Relaxed structures: KNa2BiBr6

In KNa2BiBr6, every K atom was replaced by Li, Rb, Ag or Cs. Each began in the structure of KNa2BiBr6, and the atoms and the lattice relaxed within its symmetry.

LiNa2BiBr6 (R3), relaxed in PBEsol:
{"group": "R3", "cell": {"a": 7.083, "c": 21.385}, "sites": [["Bi", "3a", 0, 0, 0.5332], ["Br", "9b", 0.0036, 0.6421, 0.2825], ["Br", "9b", 0.0104, 0.3198, 0.8001], ["Li", "3a", 0, 0, 0.8791], ["Na", "3a", 0, 0, 0.2147], ["Na", "3a", 0, 0, 0.709]]}

LiNa2BiBr6 (R3), relaxed in r2SCAN+D3(BJ)-ATM:
{"group": "R3", "cell": {"a": 7.089, "c": 20.793}, "sites": [["Bi", "3a", 0, 0, 0.4676], ["Br", "9b", 0.0182, 0.3406, 0.8701], ["Br", "9b", 0.0225, 0.6871, 0.0485], ["Li", "3a", 0, 0, 0.1167], ["Na", "3a", 0, 0, 0.2905], ["Na", "3a", 0, 0, 0.7858]]}

RbNa2BiBr6 (R3), relaxed in PBEsol:
{"group": "R3", "cell": {"a": 7.585, "c": 20.555}, "sites": [["Bi", "3a", 0, 0, 0.5188], ["Br", "9b", 0.0009, 0.3429, 0.7802], ["Br", "9b", 0.0889, 0.737, 0.2747], ["Na", "3a", 0, 0, 0.1935], ["Na", "3a", 0, 0, 0.7129], ["Rb", "3a", 0, 0, 0.9935]]}

RbNa2BiBr6 (R3), relaxed in r2SCAN+D3(BJ)-ATM:
{"group": "R3", "cell": {"a": 7.569, "c": 20.477}, "sites": [["Bi", "3a", 0, 0, 0.5191], ["Br", "9b", 0.0027, 0.3392, 0.7805], ["Br", "9b", 0.0906, 0.7424, 0.2753], ["Na", "3a", 0, 0, 0.1927], ["Na", "3a", 0, 0, 0.7124], ["Rb", "3a", 0, 0, 0.9918]]}

AgNa2BiBr6 (R3), relaxed in PBEsol:
{"group": "R3", "cell": {"a": 7.301, "c": 19.454}, "sites": [["Ag", "3a", 0, 0, 0.99], ["Bi", "3a", 0, 0, 0.4839], ["Br", "9b", 0.0346, 0.6867, 0.0586], ["Br", "9b", 0.0455, 0.3504, 0.5627], ["Na", "3a", 0, 0, 0.2865], ["Na", "3a", 0, 0, 0.7922]]}

AgNa2BiBr6 (R3), relaxed in r2SCAN+D3(BJ)-ATM:
{"group": "R3", "cell": {"a": 7.278, "c": 19.658}, "sites": [["Ag", "3a", 0, 0, 0.0092], ["Bi", "3a", 0, 0, 0.5167], ["Br", "9b", 0.0081, 0.6931, 0.6084], ["Br", "9b", 0.0149, 0.3679, 0.7724], ["Na", "3a", 0, 0, 0.2045], ["Na", "3a", 0, 0, 0.7106]]}

CsNa2BiBr6 (R3), relaxed in PBEsol:
{"group": "R3", "cell": {"a": 7.609, "c": 20.797}, "sites": [["Bi", "3a", 0, 0, 0.4791], ["Br", "9b", 0.0024, 0.3297, 0.5511], ["Br", "9b", 0.0128, 0.563, 0.057], ["Cs", "3a", 0, 0, 0.0168], ["Na", "3a", 0, 0, 0.2862], ["Na", "3a", 0, 0, 0.81]]}

CsNa2BiBr6 (R3), relaxed in r2SCAN+D3(BJ)-ATM:
{"group": "R3", "cell": {"a": 7.607, "c": 20.683}, "sites": [["Bi", "3a", 0, 0, 0.5213], ["Br", "9b", 0.0011, 0.3333, 0.4496], ["Br", "9b", 0.1216, 0.7781, 0.2774], ["Cs", "3a", 0, 0, 0.978], ["Na", "3a", 0, 0, 0.1894], ["Na", "3a", 0, 0, 0.7137]]}

AgNa2BiBr6 (R3), held on the lattice of KNa2BiBr6, relaxed in r2SCAN:
{"group": "R3", "cell": {"a": 7.563, "c": 20.521}, "sites": [["Ag", "3a", 0, 0, 0.0098], ["Bi", "3a", 0, 0, 0.5168], ["Br", "9b", 0.0112, 0.3803, 0.7736], ["Br", "9b", 0.0201, 0.6425, 0.2727], ["Na", "3a", 0, 0, 0.2062], ["Na", "3a", 0, 0, 0.7118]]}

AgNa2BiBr6 (R3), held on the lattice of KNa2BiBr6, relaxed in PBEsol:
{"group": "R3", "cell": {"a": 7.538, "c": 20.322}, "sites": [["Ag", "3a", 0, 0, 0.012], ["Bi", "3a", 0, 0, 0.5165], ["Br", "9b", 0.0143, 0.3914, 0.7721], ["Br", "9b", 0.015, 0.6296, 0.2729], ["Na", "3a", 0, 0, 0.208], ["Na", "3a", 0, 0, 0.7118]]}

AgNa2BiBr6 (R3), held on the lattice of KNa2BiBr6, relaxed in r2SCAN+D3(BJ)-ATM:
{"group": "R3", "cell": {"a": 7.506, "c": 20.312}, "sites": [["Ag", "3a", 0, 0, 0.0096], ["Bi", "3a", 0, 0, 0.5166], ["Br", "9b", 0.0121, 0.3771, 0.7731], ["Br", "9b", 0.0199, 0.6463, 0.2731], ["Na", "3a", 0, 0, 0.2064], ["Na", "3a", 0, 0, 0.7122]]}
